Magnetic moments of NiV2O3F6 (Cc)

The starting structure is that of VOF2 (Cc), with the V on one of its sites replaced by Ni.

Method
VASP relaxed the atoms and the lattice in PBE+U, with PBE PAW potentials (O, F, V_pv, Ni_pv), a 520 eV cutoff, Gaussian smearing of 0.05 eV, U = 3.25 eV on V d, U = 6.2 eV on Ni d and 5×5×2 k-points along the computed cell's own vectors. r2SCAN was run once at that geometry, with no U, from the same starting spins. The spins are collinear and spin–orbit coupling is left out, so no moment has an orbital part. An atom's moment is the part within a sphere round it, so the atoms' moments needn't add up to the cell's. In a test, such moments on V to Ni lay typically 0.2 to 0.4 μB from measured ordered moments. In a test, a search of spin orders like the one below ended with antiparallel spins for three in four known antiferromagnets, and with parallel ones for seven in eight ferromagnets.

Computing times, on virtual CPUs of a shared Intel Xeon server
Method | k-points | Work | Runs | Total CPU time
PBE+U (VASP) | 5×5×2 | 1 cell of 24 atoms, relaxed | 8 | 7.9 h
r2SCAN (VASP) | 5×5×2 | 1 cell of 24 atoms, fixed geometry | 1 | 2.5 h
A total includes any relaxation, mostly from another method's geometry, and further runs for band edges, spin states, other properties or references, whose cells and meshes can differ.

The PBE+U formation energy is against the pure elements, each relaxed by the same method but with no U on V or Ni. It includes the fitted corrections of Wang et al. (2021) that the Materials Project uses: −0.687 eV for each O, −0.462 eV for each F, −1.700 eV for each V and −2.541 eV for each Ni. In a test on known compounds, such values lay typically 0.05 eV per atom from measured enthalpies, and over 0.18 in one case of ten. It doesn't show whether the crystal is stable against other compounds.

Structure
The crystal is monoclinic (Cc). Its 24-atom cell in extended XYZ format, in Å:
24
Lattice="4.6177 -2.6583 0.0029 4.6177 2.6583 0.0029 -0.149 0 13.3201" pbc="T T T"
O 3.388 -1.349 12.223
O 6.512 -1.386 3.401
O 5.587 -1.787 7.748
O 6.437 1.386 10.061
O 3.463 1.349 5.563
O 5.662 1.787 1.088
F 2.593 1.357 10.112
F 4.375 -0.503 9.973
F 4.159 -1.385 5.616
F 7.785 -0.16 1.085
F 7.711 0.16 7.745
F 4.45 0.503 3.313
F 4.084 1.385 12.276
F 2.668 -1.357 3.452
F 5.097 -0.977 0.941
F 1.455 -0.464 5.507
F 1.38 0.464 12.167
F 5.023 0.977 7.601
V 0.032 -0.048 6.757
V 0.106 0.048 0.097
V 2.815 -0.348 10.993
V 2.889 0.348 4.333
Ni 6.065 -0.198 8.926
Ni 6.14 0.198 2.266

Spin moments in μB, in the same order of atoms:
PBE+U: 0.00 0.01 0.01 0.01 0.00 0.01 0.02 0.01 0.00 0.01 0.01 0.01 0.00 0.02 0.01 0.00 0.00 0.01 0.04 0.04 0.05 0.05 1.83 1.83
r2SCAN: 0.01 0.03 0.03 0.03 0.01 0.03 0.03 0.03 0.00 0.02 0.02 0.03 0.00 0.03 0.02 0.00 0.00 0.02 0.02 0.02 0.05 0.05 1.75 1.75

Results
Net spin moment of the 24-atom cell: PBE+U gives 4.00 μB, r2SCAN gives 4.01 μB
Formation energy: PBE+U gives −2.534 eV/atom
Volume: PBE+U gives 13.63 Å³ per atom

In PBE+U the state given has parallel spins, and a gap at the computed k-points. Its spins started with sizes of 3 μB on V and 3 μB on Ni. The crystal was first relaxed from a start with parallel spins, and one other pattern of signs was then tried at that geometry. The first state is the one given. The other had antiparallel spins that cancel, and lay within 1 meV per atom of Ni of it, above or below. So small a difference leaves the true order open. The relaxation kept the symmetry of the atoms and their starting spins. Any distortions of under 0.02 Å were then averaged out.